Crystal record: Li2ZrCoCu2Al3 (Amm2)

This crystal was derived from Sc2ZrCoCu2Al3 (Amm2) by replacing Sc by Li.

r2SCAN: meta-GGA DFT, gave the structure
HSE06: hybrid DFT, relaxed for itself
HISS+SOC: hybrid DFT, relaxed for itself
PET-OMat-S: machine-learned potential, relaxed for itself

Computing times, on virtual CPUs of a shared AMD EPYC server
Method | k-points | One run
r2SCAN | 8×5×5 | 69 s on 1 CPU
r2SCAN+rVV10 | 8×5×5 | 40 s on 1 CPU
HSE06 | 8×5×5 | 84 s on 4 CPUs
HISS+SOC | 8×5×5 | 2.8 min on 16 CPUs
PET-OMat-S | n/a | under 1 s on 1 CPU
One run is the wall time to compute the 9-atom cell from scratch, at fixed geometry with those k-points, plus any analysis of its bands, orbitals and charges, which differs between methods.

The cell's proportions changed by 56% as it relaxed. The properties listed below are for a state with no moment on Co. HSE06 tends to make a metal's bands too wide and its moments too large, so a GGA is often nearer to measurement. HISS+SOC tends to make a metal's bands too wide and its moments too large, so a GGA is often nearer to measurement. HISS is a doubly range-separated hybrid on PBE, with exact exchange only at middle range. The density of states is a broadened average over interpolated bands, and can be 20% or more from the value at the Fermi level itself.

Method | Formation energy (eV/atom) | Volume per atom (Å³) | Bulk modulus (GPa) | Density of states within 0.4 eV of E_F (states/eV per atom)
r2SCAN | −0.209 | 14.54 | n/a | 0.51
HSE06 | −0.187 | 14.68 | n/a | 0.41
HISS+SOC | n/a | 14.64 | n/a | 0.37
PET-OMat-S | −0.254 | 14.80 | 83 | n/a

It has no band gap in r2SCAN, and the states at the Fermi level are mainly Al p, Zr d and Co d. It has none in HSE06 or HISS+SOC either.

At 0 K, PET-OMat-S finds no imaginary vibration in a supercell of 36 atoms.

The crystal is orthorhombic (Amm2). Its primitive cell in POSCAR format:
Li2ZrCoCu2Al3
1.0
2.8541 0 0
0 6.4143 3.5752
0 -6.4143 3.5752
Al Li Co Cu Zr
3 2 1 2 1
Direct
0.5 0.9508 0.9508
0.5 0.4732 0.1835
0.5 0.1835 0.4732
0 0.1892 0.8106
0 0.8106 0.1892
0 0.2274 0.2274
0.5 0.8707 0.5226
0.5 0.5226 0.8707
0 0.5923 0.5923